Computed properties of Co3Ni4Fe (P2/m)

This crystal was modelled from Co3Ni4Cu (P2/m; itself made from Ni by substitution) by replacing Cu by Fe.

We optimised the atoms and lattice with plane-wave PBE in Quantum ESPRESSO, keeping the symmetry. For comparison we relaxed it with the machine-learned potential SevenNet-0.

Computing times, on virtual CPUs of a shared server
Method | k-points | One run
PBE (Quantum ESPRESSO) | 9×8×9 | 12 min on 16 CPUs
SevenNet-0 | n/a | under 1 s on 1 CPU
One run is the wall time to compute the 8-atom cell from scratch, at fixed geometry with those k-points, plus any analysis of its bands, orbitals and charges, which differs between methods.

The density of states is a broadened average over interpolated bands, and can be 20% or more from the value at the Fermi level itself. Bulk Co3Ni4Fe was computed with parallel spins. At its relaxed geometry under PBE, one antiparallel start ends about 130 meV per magnetic atom higher, and no other order was tried.

Monoclinic, P2/m (No. 10), with a = 4.325 Å, b = 4.988 Å, c = 4.330 Å, β = 109.8°
Co 2k (0, 0.250, 1/2), 1h (1/2, 1/2, 1/2)
Ni 1a (0, 0, 0), 1g (1/2, 0, 1/2), 2j (1/2, 0.251, 0)
Fe 1b (0, 1/2, 0)

Formation energy (eV/atom): PBE gives −0.010, SevenNet-0 gives −0.013
Spin moment per atom (μB): PBE gives 1.29
Volume per atom (Å³): PBE gives 10.99, SevenNet-0 gives 10.90
Bulk modulus (GPa): SevenNet-0 gives 171
Density of states at E_F (states/eV per atom): PBE gives 1.12

It has no band gap in PBE, and the states at the Fermi level are mainly Ni d and Co d.

At 0 K, SevenNet-0 finds no imaginary vibration in a supercell of 64 atoms.